Relaxed structures: La8P4S3

One point defect at a time was put into La8P4S3: S vacancy (site 1 of 2); La vacancy (next to 3 P and 3 S). The perfect cell has 30 atoms. Its lattice was held, and the atoms relaxed.

A neutral S vacancy (site 1 of 2) in La8P4S3 (C2/m), 30-atom cell, relaxed in r2SCAN:
{"group": "C2/m", "cell": {"a": 11.959, "b": 11.949, "c": 11.924, "beta": 90.05}, "sites": [["La", "4g", 0, 0.2508, 0], ["La", "4h", 0, 0.2453, 0.5], ["La", "4i", 0.005, 0, 0.2507], ["La", "4i", 0.0057, 0.5, 0.7559], ["La", "4i", 0.2464, 0, 0.4979], ["La", "4i", 0.2493, 0.5, 0.9984], ["La", "8j", 0.2492, 0.2463, 0.2508], ["P", "2b", 0, 0.5, 0], ["P", "2c", 0, 0, 0.5], ["P", "4e", 0.25, 0.25, 0], ["P", "4f", 0.25, 0.25, 0.5], ["P", "4i", 0.2496, 0, 0.2494], ["S", "2a", 0, 0, 0], ["S", "8j", 0.0006, 0.2505, 0.7499]]}

A neutral S vacancy (site 1 of 2) in La8P4S3 (C2/m), 30-atom cell, relaxed in PBEsol:
{"group": "C2/m", "cell": {"a": 11.783, "b": 11.767, "c": 11.745, "beta": 90.08}, "sites": [["La", "4g", 0, 0.25, 0], ["La", "4h", 0, 0.2454, 0.5], ["La", "4i", 0.0046, 0, 0.25], ["La", "4i", 0.0064, 0.5, 0.7562], ["La", "4i", 0.2461, 0, 0.4971], ["La", "4i", 0.2497, 0.5, 0.9986], ["La", "8j", 0.2488, 0.2463, 0.2507], ["P", "2b", 0, 0.5, 0], ["P", "2c", 0, 0, 0.5], ["P", "4e", 0.25, 0.25, 0], ["P", "4f", 0.25, 0.25, 0.5], ["P", "4i", 0.2489, 0, 0.2489], ["S", "2a", 0, 0, 0], ["S", "8j", 0.001, 0.2507, 0.7497]]}

A neutral La vacancy (next to 3 P and 3 S) in La8P4S3 (C2/m), 30-atom cell, relaxed in r2SCAN:
29
Lattice="-0.0033 -5.9743 -5.9796 -0.0033 5.9743 -5.9796 11.924 0 0.0047" pbc="T T T"
La 2.965 0.002 -11.931
La 0.075 -0.041 -9.023
S 8.938 0.001 -8.966
P 2.976 0.054 -8.968
La 2.976 2.977 -8.968
La 5.877 -0.041 -8.913
P 2.977 2.99 -6.054
La 0.045 -3.023 -6.019
La 5.911 -2.952 -6.015
P 8.94 -2.987 -5.968
La 2.987 0.002 -6.006
P 5.962 0 -5.976
La 8.927 0 -5.963
P 8.939 2.987 -5.984
P 2.978 -2.985 -5.903
La 0.044 3.023 -5.942
La 5.911 2.952 -5.938
S 5.97 -2.986 -2.987
La 8.941 -2.963 -2.986
S 11.913 -2.986 -2.985
S 2.979 -0.062 -2.989
La 5.94 0.04 -3.044
P 8.941 -0.003 -2.986
S 6.029 2.986 -2.987
La 8.941 2.964 -2.986
S 11.853 2.986 -2.986
La 0.019 0.04 -2.933
La 8.956 0 -0.01
P 11.92 0 0.003

A neutral La vacancy (next to 3 P and 3 S) in La8P4S3 (C2/m), 30-atom cell, relaxed in PBEsol:
29
Lattice="-0.0047 -5.8837 -5.8913 -0.0047 5.8837 -5.8913 11.7454 0 0.0076" pbc="T T T"
La 2.918 0.002 -11.759
La 0.057 -0.036 -8.891
P 2.929 0.035 -8.835
La 5.802 -0.036 -8.779
S 8.802 0 -8.831
La 2.929 2.934 -8.835
La 0.036 -2.978 -5.928
La 5.829 -2.905 -5.922
P 8.806 -2.941 -5.879
La 2.94 0.002 -5.911
P 5.874 0 -5.886
La 8.79 0.001 -5.877
P 2.931 2.943 -5.95
La 5.827 2.906 -5.851
P 8.803 2.943 -5.892
La 0.034 2.978 -5.857
P 2.932 -2.941 -5.829
La 5.847 0.037 -2.999
S 5.876 -2.94 -2.942
La 8.807 -2.927 -2.94
S 11.737 -2.94 -2.938
S 2.934 -0.051 -2.944
La 0.021 0.037 -2.889
P 8.807 -0.001 -2.94
S 5.922 2.94 -2.941
La 8.807 2.929 -2.94
S 11.692 2.94 -2.939
La 8.824 0.001 -0.003
P 11.739 0 0.006
